Tetragonal Co2AlGe from first principles

Co2AlGe was modelled from CoSi (Pm-3m) by replacing 50% of the Si by Al in an ordered pattern, then replacing Si by Ge.

The geometry is from r2SCAN (our DFT code, 500 eV cutoff) under symmetry constraints. Values from the hybrid HSE06 (our DFT code) and PBEsol (our DFT code) follow a separate relaxation.

Computing times, on virtual CPUs of a shared AMD EPYC server
Method | k-points | One run
r2SCAN (our DFT code) | 10×10×14 | 76 s on 1 CPU
r2SCAN (GPAW) | 10×10×14 | not given
PBEsol (our DFT code) | 10×10×14 | 44 s on 1 CPU
LAK (VASP) | 10×10×14 | not given
HSE06 (our DFT code) | 8×8×11 | 1.9 min on 6 CPUs
HSE12s (our DFT code) | 8×8×11 | 2.3 min on 6 CPUs
RPA@PBEsol (VASP) | n/a | not given
PBEsol+DMFT (w2dynamics) | 22×16×16 | not given
One run is the wall time to compute the 4-atom cell from scratch, at fixed geometry with those k-points, plus any analysis of its bands, orbitals and charges, which differs between methods. The RPA's time for a cell covers about twenty starts of its program, on the primitive cell and several k-meshes, which count as one run. DMFT's k-points and times are for primitive cells, which can have fewer atoms, and one run covers its bands and all the iterations of its loop.

r2SCAN tends to overstate a metal's moments. HSE06 tends to make a metal's bands too wide and its moments too large, so a GGA is often nearer to measurement. Bulk Co2AlGe was computed with parallel spins. At its relaxed geometry under PBEsol, the lower of two antiparallel starts ends about 30 meV per magnetic atom higher, and no other order was tried. That test may not hold for r2SCAN, which finds much larger moments.

data_Co2AlGe
_symmetry_space_group_name_H-M 'P4/mmm'
_symmetry_Int_Tables_number 123
_cell_length_a 4.005
_cell_length_b 4.005
_cell_length_c 2.878
_cell_angle_alpha 90
_cell_angle_beta 90
_cell_angle_gamma 90
loop_
_atom_site_label
_atom_site_fract_x
_atom_site_fract_y
_atom_site_fract_z
Ge1 0.5 0.5 0.5
Al1 0 0 0.5
Co1 0 0.5 0

At 0 K, r2SCAN finds no imaginary vibration at the zone centre. The RPA's numerical error is about 5 meV per atom in a crystal with a clear gap and 15 in one without (40 in a magnetic metal), or at times three times that, so it doesn't resolve smaller differences. Its formation energies count from magnetic elements whose own energies can be 0.1 to 0.2 eV per atom off. In RPA@PBEsol (VASP), at the r2SCAN geometry and so with some strain energy, this crystal's formation energy from the elements is −0.247 eV/atom.

Formation energy (eV/atom): r2SCAN gives −0.279, HSE06 gives −0.287, PBEsol gives −0.396
Spin moment per atom (μB): r2SCAN gives 0.34, HSE06 gives 0.40, PBEsol gives 0.29
Volume per atom (Å³): r2SCAN gives 11.54, HSE06 gives 11.57, PBEsol gives 11.44
Bulk modulus (GPa): HSE06 gives 179, PBEsol gives 199

It has no band gap in r2SCAN, and the states at the Fermi level are mainly Co d. It has none in HSE06 or HSE12s either. Dynamical mean-field theory (PBEsol+DMFT in w2dynamics; U = 7.3 eV and J = 0.88 eV on Co d) describes the paramagnet at 600 K. Such results depend on U and J. The paramagnet is a Fermi liquid. It has a mass enhancement of 1.6 and no large unscreened d moment.